PdNi2Au3Sn6 (P-3m1)

The starting structure is that of NiAuSn2 (P-3m1), with 1/3 of the Ni replaced by Pd in one ordered arrangement.

Structure relaxed by r2SCAN in our DFT code. Also run on that structure: the hybrid HSE06 (our DFT code). Relaxed separately: PBEsol (our DFT code) and the machine-learned potential PET-OMat-S.

Computing times, on virtual CPUs of a shared Intel Xeon server
Method | k-points | One run
r2SCAN (our DFT code) | 9×9×2 | 2.4 min on 1 CPU
r2SCAN (VASP) | 9×9×2 | not given
PBEsol (our DFT code) | 9×9×2 | 1.7 min on 1 CPU
r2SCAN (our DFT code, second run) | 9×9×2 | 70 s on 1 CPU
HSE06 (our DFT code) | 9×9×2 | 1.9 min on 8 CPUs
HSEsol (our DFT code) | 9×9×2 | 2.1 min on 8 CPUs
PET-OMat-S | n/a | under 1 s on 1 CPU
One run is the wall time to compute the 12-atom cell from scratch, at fixed geometry with those k-points, plus any analysis of its bands, orbitals and charges, which differs between methods.

The properties listed below are for a state with no moment on Ni. HSE06 tends to make a metal's bands too wide and its moments too large, so a GGA is often nearer to measurement. The density of states is a broadened average over interpolated bands, and can be 20% or more from the value at the Fermi level itself.

The crystal is trigonal (P-3m1). Its primitive cell in extended XYZ format, in Å:
12
Lattice="4.1383 0 0 -2.0691 3.5839 0 0 0 16.2871" pbc="T T T"
Ni 0 0 13.645
Ni 0 0 2.643
Pd 0 0 8.144
Sn 0 2.389 14.741
Sn 2.069 1.195 1.546
Sn 0 2.389 3.766
Sn 2.069 1.195 6.815
Sn 0 2.389 9.472
Sn 2.069 1.195 12.521
Au 0 0 0
Au 0 0 5.288
Au 0 0 10.999

Formation energy (eV/atom): r2SCAN gives −0.242, PBEsol gives −0.317, PET-OMat-S gives −0.273
Volume per atom (Å³): r2SCAN gives 20.13, PBEsol gives 19.79, PET-OMat-S gives 20.79
Bulk modulus (GPa): PBEsol gives 111, PET-OMat-S gives 87
Density of states within 0.4 eV of E_F (states/eV per atom): r2SCAN gives 0.40, HSE06 gives 0.33, PBEsol gives 0.42
Shear modulus (GPa): PBEsol gives 35, PET-OMat-S gives 27
Debye temperature from elasticity (K): PBEsol gives 223, PET-OMat-S gives 199
Highest phonon at Γ (cm⁻¹): PBEsol gives 224, PET-OMat-S gives 221

It has no band gap in r2SCAN. It has none in HSE06 or HSEsol either.

At 0 K, PBEsol finds no imaginary vibration at the zone centre.